Trigonal EuPt6B4 from first principles

The starting structure is that of BaPt6B4 (P-3m1), with Ba replaced by Eu.

Method
VASP relaxed the atoms and the lattice in PBE+U, with PBE PAW potentials (B, Eu, Pt), a 520 eV cutoff, Gaussian smearing of 0.1 eV, U = 6 eV on Eu f and 5×5×5 k-points along the computed cell's own vectors. The spins are collinear and spin–orbit coupling is left out, so no moment has an orbital part. An atom's moment is the part within a sphere round it, so the atoms' moments needn't add up to the cell's. In a test, a search of spin orders like the one below ended with antiparallel spins for three in four known antiferromagnets, and with parallel ones for seven in eight ferromagnets.

Computing times, on virtual CPUs of a shared Intel Xeon server
Method | k-points | Work | Runs | Total CPU time
PBE+U (VASP) | 5×5×5 | 1 cell of 11 atoms, relaxed | 8 | 71 h
A total includes any relaxation, mostly from another method's geometry, and further runs for band edges, spin states, other properties or references, whose cells and meshes can differ.

A machine-learned potential finds that the relaxed structure, once disturbed, distorts and gains about 23 meV per atom or more. The PBE+U formation energy is against the pure elements, each relaxed by the same method, and has no fitted corrections. In a test on known compounds, such values lay typically 0.05 eV per atom from measured enthalpies, and over 0.18 in one case of ten. It doesn't show whether the crystal is stable against other compounds.

Structure
The crystal is trigonal (P-3m1). Its 11-atom cell in POSCAR format:
EuPt6B4
1.0
6.1657 0 0
-3.0828 5.3396 0
0 0 5.3205
B Eu Pt
4 1 6
Direct
0.6667 0.3333 0.4266
0.3333 0.6667 0.5734
0.3333 0.6667 0.9292
0.6667 0.3333 0.0708
0 0 0.5
0.034 0.517 0.2491
0.483 0.517 0.2491
0.483 0.966 0.2491
0.966 0.483 0.7509
0.517 0.483 0.7509
0.517 0.034 0.7509

Spin moments in μB, in the same order of atoms:
PBE+U: 0.00 0.00 0.00 0.00 6.73 −0.02 −0.02 −0.02 −0.02 −0.02 −0.02

Results
Net spin moment of the 11-atom cell: PBE+U gives 6.92 μB
Formation energy: PBE+U gives −0.425 eV/atom
Volume: PBE+U gives 15.92 Å³ per atom

In PBE+U the state given has parallel spins, and no gap or one of under 0.1 eV. Its spins started with sizes of 7 μB on Eu. The crystal was first relaxed from a start with parallel spins, and two other patterns of signs were then tried at that geometry. The first state is the one given. The nearest other had antiparallel spins that cancel, and lay within 1 meV per atom of Eu of it, above or below. So small a difference leaves the true order open. The relaxation kept the symmetry of the atoms and their starting spins. Any distortions of under 0.02 Å were then averaged out.